Crystal record: Ba4FeNiO8 (Pc)

The starting structure is that of Ba2CoO4 (P2_1/c), with Co replaced by equal parts of Fe and Ni in one ordered arrangement.

We optimised the atoms and lattice with plane-wave PBE, keeping the symmetry. We then ran r2SCAN+rVV10 on the result. For comparison we relaxed it with the machine-learned potential CHGNet 0.3.0.

Computing times, on virtual CPUs of a shared Intel Xeon (Granite Rapids) server
Method | k-points | One run
PBE | 5×4×3 | 95 s on 12 CPUs
r2SCAN+rVV10 | 5×4×3 | 6.2 min on 4 CPUs
HSEsol | 3×2×2 | 23 min on 4 CPUs
CHGNet 0.3.0 | n/a | under 1 s on 1 CPU
One run is the wall time to compute the 28-atom cell from scratch, at fixed geometry with those k-points, plus any analysis of its bands, orbitals and charges, which differs between methods.

PBE often misses the gap of magnetic compounds like this one. Bulk Ba4FeNiO8 was computed with parallel spins. At its relaxed geometry under PBE, the lower of two antiparallel starts ends within 15 meV per magnetic atom, so the true order is left open.

The crystal is monoclinic, Pc (No. 7), with a = 6.124 Å, b = 7.709 Å, c = 11.521 Å, β = 118.0°. Its sites are O 2a (0.761, 0.084, 0.5715), 2a (0.243, 0.410, 0.4289), 2a (0.865, 0.063, 0.3661), 2a (0.129, 0.567, 0.1322), 2a (0.338, 0.008, 0.3396), 2a (0.670, 0.508, 0.1641), 2a (0.685, 0.747, 0.3988), 2a (0.298, 0.239, 0.0924); Fe 2a (0.660, 0.028, 0.9178); Ni 2a (0.341, 0.468, 0.0836); Ba 2a (0.033, 0.739, 0.3083), 2a (0.977, 0.248, 0.1962), 2a (0.678, 0.406, 0.4226), 2a (0.321, 0.104, 0.5779).

Property | Method and value
Formation energy (eV/atom) | PBE gives −2.022
Spin moment per atom (μB) | PBE gives 0.43, r2SCAN+rVV10 gives 0.43
Volume per atom (Å³) | PBE gives 17.14, CHGNet 0.3.0 gives 17.65
Bulk modulus (GPa) | CHGNet 0.3.0 gives 45

It has no band gap in PBE, and the states at the Fermi level are mainly O p and Ni d.

At 0 K, CHGNet 0.3.0 finds no imaginary vibration in a supercell of 56 atoms.